Relaxed structures: PdGe

Films of PdGe were cut with (001) or (100) faces. Each has the bulk's composition, and bare surfaces. The in-plane lattice was held at the bulk's, and all atoms relaxed.

The (100) surface of PdGe (Pnma), 11.4 Å film, relaxed in PBEsol (GPAW):
16
Lattice="3.5789 0 0 0 6.197 0 0 0 23.665" pbc="T T F"
Ge 2.684 3.619 6.572
Pd 2.684 1.237 7.58
Pd 0.895 5.066 7.573
Ge 0.895 2.611 8.533
Ge 2.684 5.661 9.315
Pd 2.684 1.921 10.382
Pd 0.895 4.217 10.472
Ge 0.895 0.457 11.406
Ge 2.684 3.555 12.259
Pd 2.684 1.119 13.193
Pd 0.895 5.019 13.283
Ge 0.895 2.562 14.35
Ge 2.684 5.709 15.132
Pd 2.684 1.968 16.092
Pd 0.895 4.335 16.085
Ge 0.895 0.521 17.093
